Relaxed structures: Hf2ZrS3Se3

One point defect at a time was put into Hf2ZrS3Se3: Hf-on-Zr antisite; Zr-on-Hf antisite (site 1 of 2). The perfect cell has 36 atoms. Its lattice was held, and the atoms relaxed.

A neutral Hf-on-Zr antisite in Hf2ZrS3Se3 (P3m1), 36-atom cell, relaxed in r2SCAN+D3(BJ) (VASP):
{"group": "P3m1", "cell": {"a": 7.393, "c": 18.081}, "sites": [["Hf", "1b", "1/3", "2/3", 0.3294], ["Hf", "1b", "1/3", "2/3", 0.6625], ["Hf", "1b", "1/3", "2/3", 0.9963], ["Hf", "3d", 0.3333, 0.1667, 0.6626], ["Hf", "3d", 0.3333, 0.1667, 0.3294], ["S", "1c", "2/3", "1/3", 0.2534], ["S", "1c", "2/3", "1/3", 0.5866], ["S", "1c", "2/3", "1/3", 0.9179], ["S", "3d", 0.1666, 0.3333, 0.5866], ["S", "3d", 0.1667, 0.3333, 0.2534], ["S", "3d", 0.1689, 0.3377, 0.9188], ["Se", "1a", 0, 0, 0.0854], ["Se", "1a", 0, 0, 0.4176], ["Se", "1a", 0, 0, 0.7508], ["Se", "3d", 0, 0.5, 0.4176], ["Se", "3d", 0, 0.5, 0.7508], ["Se", "3d", 0.0019, 0.5009, 0.0853], ["Zr", "3d", 0.3335, 0.1668, 0.9955]]}

A neutral Hf-on-Zr antisite in Hf2ZrS3Se3 (P3m1), 36-atom cell, relaxed in PBE+D3(BJ) (VASP):
{"group": "P3m1", "cell": {"a": 7.334, "c": 17.731}, "sites": [["Hf", "1a", 0, 0, 0.329], ["Hf", "1a", 0, 0, 0.6625], ["Hf", "1a", 0, 0, 0.9959], ["Hf", "3d", 0.5, 0, 0.329], ["Hf", "3d", 0.5, 0, 0.6626], ["S", "1b", "1/3", "2/3", 0.2502], ["S", "1b", "1/3", "2/3", 0.5838], ["S", "1b", "1/3", "2/3", 0.9152], ["S", "3d", 0.3295, 0.1648, 0.9159], ["S", "3d", 0.3334, 0.1667, 0.2503], ["S", "3d", 0.3334, 0.1667, 0.5838], ["Se", "1c", "2/3", "1/3", 0.0882], ["Se", "1c", "2/3", "1/3", 0.4207], ["Se", "1c", "2/3", "1/3", 0.7543], ["Se", "3d", 0.166, 0.332, 0.0882], ["Se", "3d", 0.1667, 0.3333, 0.7543], ["Se", "3d", "1/6", 0.3333, 0.4207], ["Zr", "3d", 0.0001, 0.5001, 0.9951]]}

A neutral Zr-on-Hf antisite (site 1 of 2) in Hf2ZrS3Se3 (P3m1), 36-atom cell, relaxed in r2SCAN+D3(BJ) (VASP):
{"group": "P3m1", "cell": {"a": 7.393, "c": 18.081}, "sites": [["Hf", "1a", 0, 0, 0.6626], ["Hf", "3d", 0.5, 0, 0.6626], ["Hf", "3d", 0.5001, 0.0002, 0.3296], ["S", "1b", "1/3", "2/3", 0.2536], ["S", "1b", "1/3", "2/3", 0.5866], ["S", "1b", "1/3", "2/3", 0.9181], ["S", "3d", 0.3333, 0.1667, 0.9181], ["S", "3d", 0.3333, 0.1667, 0.5866], ["S", "3d", 0.3377, 0.1689, 0.2528], ["Se", "1c", "2/3", "1/3", 0.0857], ["Se", "1c", "2/3", "1/3", 0.4181], ["Se", "1c", "2/3", "1/3", 0.7508], ["Se", "3d", 0.1667, 0.3333, 0.7508], ["Se", "3d", 0.1667, 0.3334, 0.0858], ["Se", "3d", 0.1676, 0.3351, 0.4181], ["Zr", "1a", 0, 0, 0.3287], ["Zr", "1a", 0, 0, 0.9957], ["Zr", "3d", 0, 0.5, 0.9957]]}

A neutral Zr-on-Hf antisite (site 1 of 2) in Hf2ZrS3Se3 (P3m1), 36-atom cell, relaxed in PBE+D3(BJ) (VASP):
{"group": "P3m1", "cell": {"a": 7.334, "c": 17.731}, "sites": [["Hf", "1a", 0, 0, 0.6626], ["Hf", "3d", 0, 0.5, 0.6626], ["Hf", "3d", 0.5001, 0.0002, 0.3291], ["S", "1b", "1/3", "2/3", 0.2504], ["S", "1b", "1/3", "2/3", 0.5839], ["S", "1b", "1/3", "2/3", 0.9154], ["S", "3d", 0.3333, 0.1666, 0.9155], ["S", "3d", 0.3333, 0.1667, 0.5839], ["S", "3d", 0.3371, 0.1686, 0.2497], ["Se", "1c", "2/3", "1/3", 0.0886], ["Se", "1c", "2/3", "1/3", 0.421], ["Se", "1c", "2/3", "1/3", 0.7544], ["Se", "3d", 0.1667, 0.3333, 0.7544], ["Se", "3d", 0.1667, 0.3334, 0.0886], ["Se", "3d", 0.1673, 0.3346, 0.421], ["Zr", "1a", 0, 0, 0.3282], ["Zr", "1a", 0, 0, 0.9954], ["Zr", "3d", 0, 0.5, 0.9953]]}
